Relaxed structures: GaAs

Superlattices of GaAs and AlAs were built with (0001) interfaces. Each has n planes of Ga and then n of Al, and n was varied. Each stands free: its atoms and lattice relaxed, so the two kinds of layer share one in-plane lattice. The two pure crystals are given unstrained, in the same structure.

AlGaAs2 (P3m1), 1 + 1 superlattice, relaxed in PBEsol (GPAW) (doubtful):
{"group": "P3m1", "cell": {"a": 4.011, "c": 6.6}, "sites": [["Al", "1b", "1/3", "2/3", 0.9988], ["As", "1b", "1/3", "2/3", 0.3732], ["As", "1c", "2/3", "1/3", 0.8752], ["Ga", "1c", "2/3", "1/3", 0.5008]]}

AlGaAs2 (P3m1), 2 + 2 superlattice, relaxed in PBEsol (GPAW):
{"group": "P3m1", "cell": {"a": 4.012, "c": 13.196}, "sites": [["Al", "1b", "1/3", "2/3", 0.4998], ["Al", "1c", "2/3", "1/3", 0.7494], ["As", "1b", "1/3", "2/3", 0.1873], ["As", "1b", "1/3", "2/3", 0.6869], ["As", "1c", "2/3", "1/3", 0.4377], ["As", "1c", "2/3", "1/3", 0.9365], ["Ga", "1b", "1/3", "2/3", 0.0001], ["Ga", "1c", "2/3", "1/3", 0.2504]]}

AlGaAs2 (P3m1), 3 + 3 superlattice, relaxed in PBEsol (GPAW):
{"group": "P3m1", "cell": {"a": 4.01, "c": 19.808}, "sites": [["Al", "1b", "1/3", "2/3", 0.3333], ["Al", "1b", "1/3", "2/3", 0.6662], ["Al", "1c", "2/3", "1/3", 0.4999], ["As", "1b", "1/3", "2/3", 0.1249], ["As", "1b", "1/3", "2/3", 0.458], ["As", "1b", "1/3", "2/3", 0.7909], ["As", "1c", "2/3", "1/3", 0.2919], ["As", "1c", "2/3", "1/3", 0.6245], ["As", "1c", "2/3", "1/3", 0.9581], ["Ga", "1b", "1/3", "2/3", 0.0001], ["Ga", "1c", "2/3", "1/3", 0.167], ["Ga", "1c", "2/3", "1/3", 0.8333]]}
